Orthorhombic Cu4In3Sn from first principles

The starting structure is that of Au4In3Sn (Pmm2), with Au replaced by Cu.

VASP relaxed the cell in PBE, with PBE PAW potentials (Cu, In_d, Sn_d), a 500 eV cutoff, Gaussian smearing of 0.1 eV. A copy was also relaxed with the machine-learned potential PET-OMat-S.

Computing times, on virtual CPUs of a shared server
Method | k-points | One run
PBE (VASP) | 11×9×4 | 4 min on 2 CPUs
r2SCAN (VASP) | 11×9×4 | 4.1 min on 12 CPUs
PET-OMat-S | n/a | under 1 s on 1 CPU
One run is the wall time to compute the 8-atom cell from scratch, at fixed geometry with those k-points, plus any analysis of its bands, orbitals and charges, which differs between methods.

The density of states is a broadened average over interpolated bands, and can be 20% or more from the value at the Fermi level itself.

Property | Method and value
Formation energy (eV/atom) | PBE gives 0.028, PET-OMat-S gives 0.024
Volume per atom (Å³) | PBE gives 18.38, PET-OMat-S gives 18.25
Bulk modulus (GPa) | PET-OMat-S gives 68
Density of states at E_F (states/eV per atom) | PBE gives 0.33

It has no band gap in PBE.

At 0 K, PET-OMat-S finds it unstable, with imaginary vibration in a supercell of 32 atoms (down to 42i cm⁻¹). In PBE it is unstable against its elements.

data_Cu4In3Sn
_symmetry_space_group_name_H-M 'Pmm2'
_symmetry_Int_Tables_number 25
_cell_length_a 3.557
_cell_length_b 4.151
_cell_length_c 9.96
_cell_angle_alpha 90
_cell_angle_beta 90
_cell_angle_gamma 90
loop_
_atom_site_label
_atom_site_fract_x
_atom_site_fract_y
_atom_site_fract_z
Cu1 0.5 0.5 0.0754
Cu2 0 0.5 0.5737
Cu3 0 0 0.4241
Cu4 0.5 0 0.9269
In1 0 0.5 0.851
In2 0 0 0.1452
In3 0.5 0 0.6504
Sn1 0.5 0.5 0.3532